Relaxed structures: Sn2PtS3Se3

The amount of Ga in Sn2PtS3Se3 was varied, by putting it in place of one Sn atom (site 1 of 2) in cells of 36 and 18 atoms. In each cell the atoms and the lattice relaxed.

Sn2PtS3Se3 (P3m1), relaxed in rVV10 (VASP):
{"group": "P3m1", "cell": {"a": 3.8, "c": 17.02}, "sites": [["Pt", "1a", 0, 0, 0.01], ["S", "1b", "1/3", "2/3", 0.0793], ["S", "1c", "2/3", "1/3", 0.2296], ["S", "1c", "2/3", "1/3", 0.5822], ["Se", "1b", "1/3", "2/3", 0.4133], ["Se", "1b", "1/3", "2/3", 0.7665], ["Se", "1c", "2/3", "1/3", 0.9331], ["Sn", "1a", 0, 0, 0.3165], ["Sn", "1a", 0, 0, 0.6693]]}

Sn2PtS3Se3 (P3m1), relaxed in PBEsol+D3(BJ) (our DFT code) (doubtful: it relaxed to a cell whose proportions differ from the given one's by over 8%):
{"group": "P3m1", "cell": {"a": 3.695, "c": 15.747}, "sites": [["Pt", "1a", 0, 0, 0.0113], ["S", "1b", "1/3", "2/3", 0.0834], ["S", "1c", "2/3", "1/3", 0.2203], ["S", "1c", "2/3", "1/3", 0.5798], ["Se", "1b", "1/3", "2/3", 0.4146], ["Se", "1b", "1/3", "2/3", 0.7751], ["Se", "1c", "2/3", "1/3", 0.9308], ["Sn", "1a", 0, 0, 0.3123], ["Sn", "1a", 0, 0, 0.6724]]}

Sn2PtS3Se3 (P3m1), relaxed in BEEF-vdW (VASP):
{"group": "P3m1", "cell": {"a": 3.761, "c": 19.088}, "sites": [["Pt", "1a", 0, 0, 0.0079], ["S", "1b", "1/3", "2/3", 0.0697], ["S", "1c", "2/3", "1/3", 0.2431], ["S", "1c", "2/3", "1/3", 0.5912], ["Se", "1b", "1/3", "2/3", 0.406], ["Se", "1b", "1/3", "2/3", 0.7541], ["Se", "1c", "2/3", "1/3", 0.9396], ["Sn", "1a", 0, 0, 0.3202], ["Sn", "1a", 0, 0, 0.6683]]}

Ga substituting for Sn (site 1 of 2) in Sn2PtS3Se3 (P3m1), 12.5% Ga, spin-polarized, relaxed in r2SCAN+D3(BJ) (our DFT code):
{"group": "P3m1", "cell": {"a": 7.406, "c": 16.84}, "sites": [["Ga", "1a", 0, 0, 0.3135], ["Pt", "1a", 0, 0, 0.0157], ["Pt", "3d", 0.5, 0.0001, 0.016], ["S", "1b", "1/3", "2/3", 0.2267], ["S", "1b", "1/3", "2/3", 0.5812], ["S", "1c", "2/3", "1/3", 0.085], ["S", "3d", 0.1664, 0.3327, 0.0845], ["S", "3d", 0.3253, 0.1627, 0.2302], ["S", "3d", 0.3328, 0.1664, 0.5816], ["Se", "1b", "1/3", "2/3", 0.9391], ["Se", "1c", "2/3", "1/3", 0.4087], ["Se", "1c", "2/3", "1/3", 0.763], ["Se", "3d", 0.162, 0.324, 0.4044], ["Se", "3d", 0.1668, 0.3336, 0.7634], ["Se", "3d", 0.3337, 0.1669, 0.939], ["Sn", "1a", 0, 0, 0.6676], ["Sn", "3d", 0.0003, 0.5002, 0.6671], ["Sn", "3d", 0.5001, 0.0002, 0.3136]]}

Ga substituting for Sn (site 1 of 2) in Sn2PtS3Se3 (P3m1), 12.5% Ga, spin-polarized, relaxed in rVV10 (VASP):
{"group": "P3m1", "cell": {"a": 7.601, "c": 16.565}, "sites": [["Ga", "1a", 0, 0, 0.3146], ["Pt", "1a", 0, 0, 0.013], ["Pt", "3d", 0.5001, 0.0001, 0.0134], ["S", "1b", "1/3", "2/3", 0.2265], ["S", "1b", "1/3", "2/3", 0.5772], ["S", "1c", "2/3", "1/3", 0.0846], ["S", "3d", 0.1663, 0.3327, 0.0841], ["S", "3d", 0.3257, 0.1629, 0.2299], ["S", "3d", 0.3323, 0.1661, 0.5781], ["Se", "1b", "1/3", "2/3", 0.934], ["Se", "1c", "2/3", "1/3", 0.4151], ["Se", "1c", "2/3", "1/3", 0.7667], ["Se", "3d", 0.1615, 0.3229, 0.4107], ["Se", "3d", 0.167, 0.3339, 0.7674], ["Se", "3d", 0.3337, 0.1668, 0.9339], ["Sn", "1a", 0, 0, 0.6678], ["Sn", "3d", 0.0001, 0.5, 0.3161], ["Sn", "3d", 0.0005, 0.5003, 0.6666]]}

Ga substituting for Sn (site 1 of 2) in Sn2PtS3Se3 (P3m1), 12.5% Ga, spin-polarized, relaxed in PBEsol+D3(BJ) (our DFT code) (doubtful: it relaxed to a cell whose proportions differ from the given one's by over 8%):
{"group": "P3m1", "cell": {"a": 7.375, "c": 15.433}, "sites": [["Ga", "1a", 0, 0, 0.3116], ["Pt", "1a", 0, 0, 0.0126], ["Pt", "3d", 0.5001, 0.0003, 0.013], ["S", "1b", "1/3", "2/3", 0.2188], ["S", "1b", "1/3", "2/3", 0.5753], ["S", "1c", "2/3", "1/3", 0.0874], ["S", "3d", 0.1663, 0.3326, 0.0867], ["S", "3d", 0.3238, 0.1619, 0.2226], ["S", "3d", 0.3324, 0.1662, 0.5764], ["Se", "1b", "1/3", "2/3", 0.9305], ["Se", "1c", "2/3", "1/3", 0.417], ["Se", "1c", "2/3", "1/3", 0.7751], ["Se", "3d", 0.1609, 0.3217, 0.4123], ["Se", "3d", 0.167, 0.334, 0.7758], ["Se", "3d", 0.3337, 0.1669, 0.9303], ["Sn", "1a", 0, 0, 0.6711], ["Sn", "3d", 0.0002, 0.5001, 0.3131], ["Sn", "3d", 0.0007, 0.5003, 0.6699]]}

Ga substituting for Sn (site 1 of 2) in Sn2PtS3Se3 (P3m1), 12.5% Ga, spin-polarized, relaxed in BEEF-vdW (VASP) (doubtful: it relaxed to a cell whose proportions differ from the given one's by over 8%):
{"group": "P3m1", "cell": {"a": 7.469, "c": 19.204}, "sites": [["Ga", "1a", 0, 0, 0.3095], ["Pt", "1a", 0, 0, 0.0094], ["Pt", "3d", 0.5, 0, 0.0094], ["S", "1b", "1/3", "2/3", 0.2436], ["S", "1b", "1/3", "2/3", 0.5903], ["S", "1c", "2/3", "1/3", 0.0715], ["S", "3d", 0.1667, 0.3333, 0.0714], ["S", "3d", 0.3279, 0.1639, 0.2447], ["S", "3d", 0.3333, 0.1666, 0.5904], ["Se", "1b", "1/3", "2/3", 0.9407], ["Se", "1c", "2/3", "1/3", 0.4073], ["Se", "1c", "2/3", "1/3", 0.7531], ["Se", "3d", 0.161, 0.3219, 0.4051], ["Se", "3d", 0.1667, 0.3333, 0.7532], ["Se", "3d", 0.3333, 0.1667, 0.9407], ["Sn", "1a", 0, 0, 0.6675], ["Sn", "3d", 0.0001, 0.5001, 0.6674], ["Sn", "3d", 0.5003, 0.0006, 0.32]]}

Ga substituting for Sn (site 1 of 2) in Sn2PtS3Se3 (P3m1), 12.5% Ga, spin-polarized, relaxed in HSE06+D3(BJ) (our DFT code):
{"group": "P3m1", "cell": {"a": 7.316, "c": 16.264}, "sites": [["Ga", "1a", 0, 0, 0.3101], ["Pt", "1a", 0, 0, 0.0149], ["Pt", "3d", 0, 0.5, 0.015], ["S", "1b", "1/3", "2/3", 0.2233], ["S", "1b", "1/3", "2/3", 0.5804], ["S", "1c", "2/3", "1/3", 0.0856], ["S", "3d", 0.1666, 0.3332, 0.0853], ["S", "3d", 0.3257, 0.1628, 0.2265], ["S", "3d", 0.3327, 0.1664, 0.5809], ["Se", "1b", "1/3", "2/3", 0.9358], ["Se", "1c", "2/3", "1/3", 0.4114], ["Se", "1c", "2/3", "1/3", 0.7679], ["Se", "3d", 0.1616, 0.3232, 0.4072], ["Se", "3d", 0.1669, 0.3338, 0.7683], ["Se", "3d", 0.3334, 0.1667, 0.9358], ["Sn", "1a", 0, 0, 0.6697], ["Sn", "3d", 0.0003, 0.5001, 0.669], ["Sn", "3d", 0.5002, 0.0003, 0.3122]]}

Ga substituting for Sn (site 1 of 2) in Sn2PtS3Se3 (P3m1), 25% Ga, spin-polarized, relaxed in r2SCAN+D3(BJ) (our DFT code):
18
Lattice="3.669 0 0 -1.8345 3.1774 0 0 0 34.3722" pbc="T T T"
Pt 0 0 0.456
S 0 2.118 1.629
S 1.834 1.059 4.016
Ga 0 0 5.219
Se 0 2.118 6.838
S 1.834 1.059 9.822
Sn 0 0 11.283
Se 0 2.118 12.909
Se 1.834 1.059 15.937
Pt 0 0 17.245
S 0 2.118 18.429
S 1.834 1.059 21.217
Sn 0 0 22.676
Se 0 2.118 24.297
S 1.834 1.059 27.377
Sn 0 0 28.839
Se 0 2.118 30.462
Se 1.834 1.059 33.513

Ga substituting for Sn (site 1 of 2) in Sn2PtS3Se3 (P3m1), 25% Ga, spin-polarized, relaxed in rVV10 (VASP):
18
Lattice="3.7664 0 0 -1.8832 3.2618 0 0 0 33.6489" pbc="T T T"
Pt 0 0 0.393
S 0 2.175 1.582
S 1.883 1.087 3.98
Ga 0 0 5.188
Se 0 2.175 6.867
S 1.883 1.087 9.588
Sn 0 0 11.078
Se 0 2.175 12.755
Se 1.883 1.087 15.563
Pt 0 0 16.894
S 0 2.175 18.085
S 1.883 1.087 20.653
Sn 0 0 22.14
Se 0 2.175 23.799
S 1.883 1.087 26.698
Sn 0 0 28.19
Se 0 2.175 29.855
Se 1.883 1.087 32.709

Ga substituting for Sn (site 1 of 2) in Sn2PtS3Se3 (P3m1), 25% Ga, spin-polarized, relaxed in PBEsol+D3(BJ) (our DFT code) (doubtful: it relaxed to a cell whose proportions differ from the given one's by over 8%):
18
Lattice="3.6604 0 0 -1.8302 3.17 0 0 0 31.0155" pbc="T T T"
Pt 0 0 0.379
S 0 2.113 1.539
S 1.83 1.057 3.614
Ga 0 0 4.818
Se 0 2.113 6.389
S 1.83 1.057 8.772
Sn 0 0 10.238
Se 0 2.113 11.892
Se 1.83 1.057 14.258
Pt 0 0 15.555
S 0 2.113 16.704
S 1.83 1.057 18.849
Sn 0 0 20.311
Se 0 2.113 21.931
S 1.83 1.057 24.568
Sn 0 0 26.039
Se 0 2.113 27.668
Se 1.83 1.057 30.108

Ga substituting for Sn (site 1 of 2) in Sn2PtS3Se3 (P3m1), 25% Ga, spin-polarized, relaxed in BEEF-vdW (VASP):
18
Lattice="3.727 0 0 -1.8635 3.2277 0 0 0 37.2741" pbc="T T T"
Pt 0 0 0.6
S 0 2.152 1.781
S 1.864 1.076 4.355
Ga 0 0 5.559
Se 0 2.152 7.255
S 1.864 1.076 10.678
Sn 0 0 12.157
Se 0 2.152 13.808
Se 1.864 1.076 17.35
Pt 0 0 18.672
S 0 2.152 19.866
S 1.864 1.076 23.171
Sn 0 0 24.65
Se 0 2.152 26.299
S 1.864 1.076 29.826
Sn 0 0 31.306
Se 0 2.152 32.956
Se 1.864 1.076 36.541
